Relaxed structures: MnRh2Ti

In MnRh2Ti, every Ti atom was replaced by Sn or Lu. Each began in the structure of MnRh2Ti, and the atoms and the lattice relaxed within its symmetry.

MnRh2Lu (Fm-3m), held on the lattice of MnRh2Ti, spin-polarized, relaxed in PBEsol:
{"group": "Fm-3m", "cell": {"a": 6.062}, "sites": [["Lu", "4a", 0, 0, 0], ["Mn", "4b", 0, 0, 0.5], ["Rh", "8c", 0.25, 0.25, 0.25]]}
